B6AsP2Sb3 (P31m)

B6AsP2Sb3 was built from Al2PSb (P3m1; itself made from AlP by substitution) by replacing Al by B, then replacing 33.3% of the P by As in an ordered pattern.

Method
The geometry is from PBE (VASP, 520 eV cutoff) under symmetry constraints. Single-point runs followed with the hybrid HSE06 (VASP). Values from the machine-learned potential SevenNet-l3i5 follow a separate relaxation.

Computing times, on virtual CPUs of a shared server
Method | k-points | One run
PBE (VASP) | 4×5×5 | 78 s on 1 CPU
rSCAN (VASP) | 4×5×5 | 3.1 min on 1 CPU
HSE06 (VASP) | 3×3×3 | 5.2 min on 4 CPUs
SevenNet-l3i5 | n/a | under 1 s on 1 CPU
One run is the wall time to compute the 12-atom cell from scratch, at fixed geometry with those k-points, plus any analysis of its bands, orbitals and charges, which differs between methods.

The formation energy's elemental references include orthorhombic P.

Properties
Method | Band gap (eV) | Formation energy (eV/atom) | Volume per atom (Å³) | Bulk modulus (GPa)
PBE | 0.28 | 0.182 | 15.35 | 118
HSE06 | 0.90 | n/a | n/a | n/a
SevenNet-l3i5 | n/a | 0.135 | 14.91 | 140

Stability
At 0 K, PBE finds no imaginary vibration at the zone centre. In PBE it is unstable against its elements.

Structure
{"space_group": "P31m (No. 157)", "abc_angstrom": [6.054, 6.054, 5.804], "angles": [90, 90, 120], "sites": [["B", "3c", 0, 0.3502, 0.9788], ["B", "1a", 0, 0, 0.5111], ["B", "2b", 0.3333, 0.6667, 0.5325], ["As", "1a", 0, 0, 0.8689], ["P", "2b", 0.3333, 0.6667, 0.8706], ["Sb", "3c", 0, 0.3376, 0.3758]]}